Relaxed structures: YIr2B2

Films of YIr2B2 with (010) faces were cut to different thicknesses. Each has the bulk's composition, and bare surfaces. The in-plane lattice was held at the bulk's, and all atoms relaxed.

The (010) surface of YIr2B2 (Fddd), 4.6 Å film, relaxed in r2SCAN:
10
Lattice="6.137 -0.012 0 -2.7221 5.1111 0 0 0 16.5729" pbc="T T F"
B 0 0 6.608
Ir 0.44 1.827 7.14
Ir 2.975 3.272 7.14
Y 3.068 -0.006 7.233
B -1.361 2.556 7.902
B 1.707 2.55 8.671
Y 0 0 9.34
Ir 3.508 1.821 9.432
Ir -0.093 3.278 9.432
B 3.068 -0.006 9.965

The (010) surface of YIr2B2 (Fddd), 4.6 Å film, relaxed in PBEsol:
10
Lattice="6.1211 0.0004 0 -2.7049 5.0788 0 0 0 16.5729" pbc="T T F"
B 0 0 6.655
Ir 0.483 1.832 7.147
Ir 2.933 3.247 7.147
Y 3.061 0 7.234
B -1.352 2.539 7.85
B 1.708 2.54 8.723
Y 0 0 9.339
Ir 3.544 1.833 9.426
Ir -0.128 3.246 9.426
B 3.061 0 9.918

The (010) surface of YIr2B2 (Fddd), 6.9 Å film, relaxed in r2SCAN:
15
Lattice="6.137 -0.012 0 -2.7221 5.1111 0 0 0 18.8798" pbc="T T F"
B 0 0 6.62
Y 3.068 -0.006 7.188
Ir 0.456 1.834 7.151
Ir 2.959 3.265 7.151
B -1.361 2.556 7.76
B 1.707 2.55 8.704
Y 0 0 9.44
Ir 3.548 1.89 9.44
Ir -0.133 3.209 9.44
B 3.068 -0.006 10.176
B -1.361 2.556 11.12
Ir 4.361 0.633 11.729
Y 1.707 2.55 11.692
Ir -0.946 4.466 11.729
B 0 0 12.26

The (010) surface of YIr2B2 (Fddd), 6.9 Å film, relaxed in PBEsol:
15
Lattice="6.1211 0.0004 0 -2.7049 5.0788 0 0 0 18.8798" pbc="T T F"
B 0 0 6.652
Y 3.061 0 7.227
Ir 0.477 1.836 7.158
Ir 2.939 3.243 7.158
B -1.352 2.539 7.752
B 1.708 2.54 8.728
Y 0 0 9.44
Ir 3.557 1.895 9.44
Ir -0.141 3.185 9.44
B 3.061 0 10.152
B -1.352 2.539 11.128
Ir 4.332 0.629 11.722
Y 1.708 2.54 11.653
Ir -0.915 4.45 11.722
B 0 0 12.227

The (010) surface of YIr2B2 (Fddd), 9.2 Å film, relaxed in r2SCAN:
20
Lattice="6.137 -0.012 0 -2.7221 5.1111 0 0 0 21.1866" pbc="T T F"
B 0 0 6.601
Y 3.068 -0.006 7.142
Ir 0.455 1.836 7.148
Ir 2.96 3.264 7.148
B -1.361 2.556 7.763
B 1.707 2.55 8.678
Y 0 0 9.379
Ir 3.562 1.865 9.432
Ir -0.147 3.234 9.432
B 3.068 -0.006 10.084
B -1.361 2.556 11.102
Ir 4.283 0.673 11.755
Y 1.707 2.55 11.807
Ir -0.868 4.426 11.755
B 0 0 12.509
B 3.068 -0.006 13.424
Ir 1.253 0.714 14.039
Y -1.361 2.556 14.044
Ir 2.162 4.385 14.039
B 1.707 2.55 14.586

The (010) surface of YIr2B2 (Fddd), 9.2 Å film, relaxed in PBEsol:
20
Lattice="6.1211 0.0004 0 -2.7049 5.0788 0 0 0 21.1866" pbc="T T F"
B 0 0 6.665
Y 3.061 0 7.189
Ir 0.48 1.841 7.165
Ir 2.936 3.238 7.165
B -1.352 2.539 7.757
B 1.708 2.54 8.72
Y 0 0 9.409
Ir 3.57 1.872 9.437
Ir -0.154 3.207 9.437
B 3.061 0 10.073
B -1.352 2.539 11.114
Ir 4.259 0.668 11.75
Ir -0.843 4.411 11.75
Y 1.708 2.54 11.777
B 0 0 12.466
B 3.061 0 13.43
Ir 1.228 0.699 14.021
Y -1.352 2.539 13.997
Ir 2.188 4.38 14.021
B 1.708 2.54 14.522
